Relaxed structures: Li2PtAl

In Li2PtAl, every Al atom was replaced by Ga, In or Sb. Each began in the structure of Li2PtAl, and the atoms and the lattice relaxed within its symmetry.

Li2PtGa (F-43m), relaxed in r2SCAN (GPAW):
{"group": "F-43m", "cell": {"a": 6.031}, "sites": [["Ga", "4a", 0, 0, 0], ["Li", "4b", 0, 0, 0.5], ["Li", "4c", 0.25, 0.25, 0.25], ["Pt", "4d", 0.25, 0.25, 0.75]]}

Li2PtGa (F-43m), held on the lattice of Li2PtAl, relaxed in PBEsol (VASP):
{"group": "F-43m", "cell": {"a": 5.993}, "sites": [["Ga", "4a", 0, 0, 0], ["Li", "4b", 0, 0, 0.5], ["Li", "4c", 0.25, 0.25, 0.25], ["Pt", "4d", 0.25, 0.25, 0.75]]}

Li2PtGa (F-43m), held on the lattice of Li2PtAl, relaxed in LDA (GPAW):
{"group": "F-43m", "cell": {"a": 5.947}, "sites": [["Ga", "4a", 0, 0, 0], ["Li", "4b", 0, 0, 0.5], ["Li", "4c", 0.25, 0.25, 0.25], ["Pt", "4d", 0.25, 0.25, 0.75]]}

Li2PtGa (F-43m), held on the lattice of Li2PtAl, relaxed in r2SCAN (GPAW):
{"group": "F-43m", "cell": {"a": 6.031}, "sites": [["Ga", "4a", 0, 0, 0], ["Li", "4b", 0, 0, 0.5], ["Li", "4c", 0.25, 0.25, 0.25], ["Pt", "4d", 0.25, 0.25, 0.75]]}
